Relaxed structures: PtPb2

Films of PtPb2 with (100) faces were cut to different thicknesses. Each has the bulk's composition, and bare surfaces. The in-plane lattice was held at the bulk's, and all atoms relaxed.

PtPb2 (I4/mcm), relaxed in r2SCAN (our DFT code):
{"group": "I4/mcm", "cell": {"a": 6.998, "c": 5.836}, "sites": [["Pb", "8h", 0.1614, 0.3386, 0.5], ["Pt", "4a", 0, 0, 0.25]]}

PtPb2 (I4/mcm), relaxed in r2SCAN+SOC (our DFT code):
{"group": "I4/mcm", "cell": {"a": 6.985, "c": 5.828}, "sites": [["Pb", "8h", 0.161, 0.339, 0.5], ["Pt", "4a", 0, 0, 0.25]]}

PtPb2 (I4/mcm), relaxed in AM05 (SIESTA):
{"group": "I4/mcm", "cell": {"a": 7.023, "c": 5.755}, "sites": [["Pb", "8h", 0.1608, 0.3392, 0.5], ["Pt", "4a", 0, 0, 0.25]]}

The (100) surface of PtPb2 (I4/mcm), 7.0 Å film, relaxed in r2SCAN (our DFT code):
12
Lattice="6.998 0 0 0 5.8353 0 0 0 18.721" pbc="T T F"
Pb 5.289 0 6.598
Pb 1.709 2.918 6.598
Pt 3.499 1.459 8.082
Pt 3.499 4.376 8.082
Pb 1.065 0 8.307
Pb 5.933 2.918 8.307
Pb 4.564 0 10.414
Pb 2.434 2.918 10.414
Pt 0 1.459 10.64
Pt 0 4.376 10.64
Pb 1.79 0 12.123
Pb 5.208 2.918 12.123

The (100) surface of PtPb2 (I4/mcm), 7.0 Å film, relaxed in PBEsol (our DFT code):
12
Lattice="6.9484 0 0 0 5.759 0 0 0 18.721" pbc="T T F"
Pb 5.296 0 6.611
Pb 1.652 2.88 6.611
Pt 3.474 1.44 8.065
Pt 3.474 4.319 8.065
Pb 1.051 0 8.336
Pb 5.897 2.88 8.336
Pb 4.525 0 10.385
Pb 2.423 2.88 10.385
Pt 0 1.44 10.656
Pt 0 4.319 10.656
Pb 1.822 0 12.11
Pb 5.126 2.88 12.11

The (100) surface of PtPb2 (I4/mcm), 7.0 Å film, relaxed in r2SCAN+SOC (our DFT code):
12
Lattice="6.985 0 0 0 5.8277 0 0 0 18.721" pbc="T T F"
Pb 5.258 0 6.569
Pb 1.727 2.914 6.569
Pt 3.492 1.457 8.089
Pt 3.492 4.371 8.089
Pb 1.061 0 8.313
Pb 5.923 2.914 8.313
Pb 4.554 0 10.408
Pb 2.431 2.914 10.408
Pt 0 1.457 10.633
Pt 0 4.371 10.633
Pb 1.765 0 12.152
Pb 5.22 2.914 12.152

The (100) surface of PtPb2 (I4/mcm), 7.0 Å film, relaxed in AM05 (SIESTA):
12
Lattice="7.0225 0 0 0 5.7542 0 0 0 18.721" pbc="T T F"
Pb 5.351 0 6.558
Pb 1.671 2.877 6.558
Pt 3.511 1.439 8.047
Pt 3.511 4.316 8.047
Pb 1.057 0 8.334
Pb 5.965 2.877 8.334
Pb 4.568 0 10.387
Pb 2.454 2.877 10.387
Pt 0 1.439 10.675
Pt 0 4.316 10.675
Pb 1.84 0 12.163
Pb 5.182 2.877 12.163

The (100) surface of PtPb2 (I4/mcm), 10.5 Å film, relaxed in r2SCAN (our DFT code):
18
Lattice="6.998 0 0 0 5.8353 0 0 0 22.2045" pbc="T T F"
Pb 5.225 0 6.401
Pb 1.773 2.918 6.401
Pt 3.499 1.459 7.964
Pt 3.499 4.376 7.964
Pb 0.999 0 8.394
Pb 5.999 2.918 8.394
Pb 4.756 0 10.129
Pb 2.242 2.918 10.129
Pt 0 1.459 11.102
Pt 0 4.376 11.102
Pb 2.242 0 12.076
Pb 4.756 2.918 12.076
Pb 5.999 0 13.81
Pb 0.999 2.918 13.81
Pt 3.499 1.459 14.241
Pt 3.499 4.376 14.241
Pb 1.773 0 15.804
Pb 5.225 2.918 15.804

The (100) surface of PtPb2 (I4/mcm), 10.5 Å film, relaxed in PBEsol (our DFT code):
18
Lattice="6.9484 0 0 0 5.759 0 0 0 22.2045" pbc="T T F"
Pb 5.279 0 6.454
Pb 1.669 2.88 6.454
Pt 3.474 1.44 7.953
Pt 3.474 4.319 7.953
Pb 0.988 0 8.459
Pb 5.96 2.88 8.459
Pb 4.699 0 10.116
Pb 2.249 2.88 10.116
Pt 0 1.44 11.102
Pt 0 4.319 11.102
Pb 2.249 0 12.088
Pb 4.699 2.88 12.088
Pb 5.96 0 13.746
Pb 0.988 2.88 13.746
Pt 3.474 1.44 14.252
Pt 3.474 4.319 14.252
Pb 1.669 0 15.75
Pb 5.279 2.88 15.75

The (100) surface of PtPb2 (I4/mcm), 10.5 Å film, relaxed in r2SCAN+SOC (our DFT code):
18
Lattice="6.985 0 0 0 5.8277 0 0 0 22.2045" pbc="T T F"
Pb 5.208 0 6.401
Pb 1.777 2.914 6.401
Pt 3.492 1.457 7.979
Pt 3.492 4.371 7.979
Pb 1.009 0 8.375
Pb 5.976 2.914 8.375
Pb 4.75 0 10.137
Pb 2.235 2.914 10.137
Pt 0 1.457 11.102
Pt 0 4.371 11.102
Pb 2.235 0 12.067
Pb 4.75 2.914 12.067
Pb 5.976 0 13.83
Pb 1.009 2.914 13.83
Pt 3.492 1.457 14.226
Pt 3.492 4.371 14.226
Pb 1.777 0 15.804
Pb 5.208 2.914 15.804

The (100) surface of PtPb2 (I4/mcm), 10.5 Å film, relaxed in AM05 (SIESTA):
18
Lattice="7.0225 0 0 0 5.7542 0 0 0 22.2045" pbc="T T F"
Pb 5.342 0 6.398
Pb 1.68 2.877 6.398
Pt 3.511 1.439 7.926
Pt 3.511 4.316 7.926
Pb 1 0 8.46
Pb 6.023 2.877 8.46
Pb 4.741 0 10.112
Pb 2.281 2.877 10.112
Pt 0 1.439 11.102
Pt 0 4.316 11.102
Pb 2.281 0 12.092
Pb 4.741 2.877 12.092
Pb 6.023 0 13.744
Pb 1 2.877 13.744
Pt 3.511 1.439 14.278
Pt 3.511 4.316 14.278
Pb 1.68 0 15.807
Pb 5.342 2.877 15.807

The (100) surface of PtPb2 (I4/mcm), 13.9 Å film, relaxed in r2SCAN (our DFT code):
24
Lattice="6.998 0 0 0 5.8353 0 0 0 25.688" pbc="T T F"
Pb 5.2 0 6.386
Pb 1.798 2.918 6.386
Pt 3.499 1.459 7.971
Pt 3.499 4.376 7.971
Pb 0.993 0 8.415
Pb 6.005 2.918 8.415
Pb 4.764 0 10.107
Pb 2.234 2.918 10.107
Pt 0 1.459 11.076
Pt 0 4.376 11.076
Pb 2.316 0 12.131
Pb 4.682 2.918 12.131
Pb 5.815 0 13.557
Pb 1.183 2.918 13.557
Pt 3.499 1.459 14.612
Pt 3.499 4.376 14.612
Pb 1.265 0 15.581
Pb 5.733 2.918 15.581
Pb 4.492 0 17.273
Pb 2.506 2.918 17.273
Pt 0 1.459 17.716
Pt 0 4.376 17.716
Pb 1.701 0 19.302
Pb 5.297 2.918 19.302

The (100) surface of PtPb2 (I4/mcm), 13.9 Å film, relaxed in PBEsol (our DFT code):
24
Lattice="6.9484 0 0 0 5.759 0 0 0 25.688" pbc="T T F"
Pb 5.275 0 6.468
Pb 1.673 2.88 6.468
Pt 3.474 1.44 7.964
Pt 3.474 4.319 7.964
Pb 0.987 0 8.497
Pb 5.961 2.88 8.497
Pb 4.704 0 10.114
Pb 2.245 2.88 10.114
Pt 0 1.44 11.101
Pt 0 4.319 11.101
Pb 2.324 0 12.16
Pb 4.625 2.88 12.16
Pb 5.798 0 13.528
Pb 1.15 2.88 13.528
Pt 3.474 1.44 14.587
Pt 3.474 4.319 14.587
Pb 1.229 0 15.574
Pb 5.719 2.88 15.574
Pb 4.462 0 17.191
Pb 2.487 2.88 17.191
Pt 0 1.44 17.724
Pt 0 4.319 17.724
Pb 1.801 0 19.22
Pb 5.147 2.88 19.22

The (100) surface of PtPb2 (I4/mcm), 13.9 Å film, relaxed in r2SCAN+SOC (our DFT code):
24
Lattice="6.985 0 0 0 5.8277 0 0 0 25.688" pbc="T T F"
Pb 5.163 0 6.365
Pb 1.821 2.914 6.365
Pt 3.492 1.457 7.988
Pt 3.492 4.371 7.988
Pb 1 0 8.385
Pb 5.985 2.914 8.385
Pb 4.768 0 10.101
Pb 2.217 2.914 10.101
Pt 0 1.457 11.076
Pt 0 4.371 11.076
Pb 2.314 0 12.113
Pb 4.671 2.914 12.113
Pb 5.807 0 13.575
Pb 1.178 2.914 13.575
Pt 3.492 1.457 14.612
Pt 3.492 4.371 14.612
Pb 1.276 0 15.587
Pb 5.709 2.914 15.587
Pb 4.493 0 17.303
Pb 2.492 2.914 17.303
Pt 0 1.457 17.7
Pt 0 4.371 17.7
Pb 1.671 0 19.323
Pb 5.314 2.914 19.323

The (100) surface of PtPb2 (I4/mcm), 13.9 Å film, relaxed in AM05 (SIESTA):
24
Lattice="7.0225 0 0 0 5.7542 0 0 0 25.688" pbc="T T F"
Pb 5.351 0 6.382
Pb 1.671 2.877 6.382
Pt 3.511 1.439 7.893
Pt 3.511 4.316 7.893
Pb 1.005 0 8.479
Pb 6.018 2.877 8.479
Pb 4.736 0 10.077
Pb 2.287 2.877 10.077
Pt 0 1.439 11.085
Pt 0 4.316 11.085
Pb 2.355 0 12.162
Pb 4.667 2.877 12.162
Pb 5.867 0 13.526
Pb 1.156 2.877 13.526
Pt 3.511 1.439 14.603
Pt 3.511 4.316 14.603
Pb 1.225 0 15.611
Pb 5.798 2.877 15.611
Pb 4.516 0 17.209
Pb 2.507 2.877 17.209
Pt 0 1.439 17.795
Pt 0 4.316 17.795
Pb 1.84 0 19.306
Pb 5.183 2.877 19.306
